Relaxed structures: HfAu2

One point defect at a time was put into HfAu2: Hf vacancy; Au-on-Hf antisite; Au vacancy. The perfect cell has 27 atoms. Its lattice was held, and the atoms relaxed.

A neutral Hf vacancy in HfAu2 (I4/mmm), 27-atom cell, relaxed in r2SCAN (VASP):
{"group": "I4/mmm", "cell": {"a": 10.651, "c": 8.697}, "sites": [["Au", "4e", 0, 0, 0.334], ["Au", "16m", 0.1657, 0.1657, 0.1629], ["Au", "16n", 0, 0.331, 0.3337], ["Hf", "8h", 0.1672, 0.1672, 0.5], ["Hf", "8i", 0, 0.3281, 0]]}

A neutral Hf vacancy in HfAu2 (I4/mmm), 27-atom cell, relaxed in PBEsol (Quantum ESPRESSO):
{"group": "I4/mmm", "cell": {"a": 10.565, "c": 8.654}, "sites": [["Au", "4e", 0, 0, 0.3334], ["Au", "16m", 0.1655, 0.1655, 0.1636], ["Au", "16n", 0, 0.3314, 0.3332], ["Hf", "8h", 0.1672, 0.1672, 0.5], ["Hf", "8i", 0, 0.3284, 0]]}

A neutral Au-on-Hf antisite in HfAu2 (I4/mmm), 27-atom cell, relaxed in r2SCAN (VASP):
{"group": "I4/mmm", "cell": {"a": 10.651, "c": 8.697}, "sites": [["Au", "2a", 0, 0, 0], ["Au", "4e", 0, 0, 0.3357], ["Au", "16m", 0.1699, 0.1699, 0.166], ["Au", "16n", 0, 0.3323, 0.3342], ["Hf", "8h", 0.1663, 0.1663, 0.5], ["Hf", "8i", 0, 0.3275, 0]]}

A neutral Au-on-Hf antisite in HfAu2 (I4/mmm), 27-atom cell, relaxed in PBEsol (Quantum ESPRESSO):
{"group": "I4/mmm", "cell": {"a": 10.565, "c": 8.654}, "sites": [["Au", "2a", 0, 0, 0], ["Au", "4e", 0, 0, 0.3349], ["Au", "16m", 0.1696, 0.1696, 0.1669], ["Au", "16n", 0, 0.3327, 0.3338], ["Hf", "8h", 0.1663, 0.1663, 0.5], ["Hf", "8i", 0, 0.3272, 0]]}

A neutral Au vacancy in HfAu2 (I4/mmm), 27-atom cell, relaxed in r2SCAN (VASP):
{"group": "I4mm", "cell": {"a": 10.651, "c": 8.697}, "sites": [["Au", "2a", 0, 0, 0.6485], ["Au", "8c", 0.1622, 0.1622, 0.1673], ["Au", "8c", 0.166, 0.166, 0.832], ["Au", "8d", 0, 0.3263, 0.3354], ["Au", "8d", 0, 0.3362, 0.6691], ["Hf", "2a", 0, 0, 0.0007], ["Hf", "8c", 0.1653, 0.1653, 0.4991], ["Hf", "8d", 0, 0.3319, 0.0016]]}

A neutral Au vacancy in HfAu2 (I4/mmm), 27-atom cell, relaxed in PBEsol (Quantum ESPRESSO):
{"group": "I4mm", "cell": {"a": 10.565, "c": 8.654}, "sites": [["Au", "2a", 0, 0, 0.6547], ["Au", "8c", 0.1632, 0.1632, 0.1679], ["Au", "8c", 0.1661, 0.1661, 0.8318], ["Au", "8d", 0, 0.3275, 0.3339], ["Au", "8d", 0, 0.3353, 0.6691], ["Hf", "2a", 0, 0, 0.0024], ["Hf", "8c", 0.1646, 0.1646, 0.4988], ["Hf", "8d", 0, 0.3323, 0.0012]]}
